Relaxed structures: In2Ga3P5

Hydrostatic pressure was applied to In2Ga3P5. The atoms and the lattice relaxed at each pressure.

In2Ga3P5 (R3m), at 2 GPa, relaxed in PBEsol:
{"group": "R3m", "cell": {"a": 3.933, "c": 48.456}, "sites": [["Ga", "3a", 0, 0, 0], ["Ga", "3a", 0, 0, 0.3967], ["Ga", "3a", 0, 0, 0.6033], ["In", "3a", 0, 0, 0.2029], ["In", "3a", 0, 0, 0.7979], ["P", "3a", 0, 0, 0.0483], ["P", "3a", 0, 0, 0.2549], ["P", "3a", 0, 0, 0.4447], ["P", "3a", 0, 0, 0.6516], ["P", "3a", 0, 0, 0.8496]]}

In2Ga3P5 (R3m), at 4 GPa, relaxed in PBEsol:
{"group": "R3m", "cell": {"a": 3.902, "c": 48.124}, "sites": [["Ga", "3a", 0, 0, 0.3966], ["Ga", "3a", 0, 0, 0.6033], ["Ga", "3a", 0, 0, 0], ["In", "3a", 0, 0, 0.2031], ["In", "3a", 0, 0, 0.798], ["P", "3a", 0, 0, 0.0483], ["P", "3a", 0, 0, 0.255], ["P", "3a", 0, 0, 0.4446], ["P", "3a", 0, 0, 0.6516], ["P", "3a", 0, 0, 0.8495]]}

In2Ga3P5 (R3m), at 6 GPa, relaxed in PBEsol:
{"group": "R3m", "cell": {"a": 3.874, "c": 47.825}, "sites": [["Ga", "3a", 0, 0, 0.0001], ["Ga", "3a", 0, 0, 0.3966], ["Ga", "3a", 0, 0, 0.6035], ["In", "3a", 0, 0, 0.202], ["In", "3a", 0, 0, 0.7968], ["P", "3a", 0, 0, 0.1505], ["P", "3a", 0, 0, 0.3483], ["P", "3a", 0, 0, 0.5555], ["P", "3a", 0, 0, 0.7449], ["P", "3a", 0, 0, 0.9517]]}
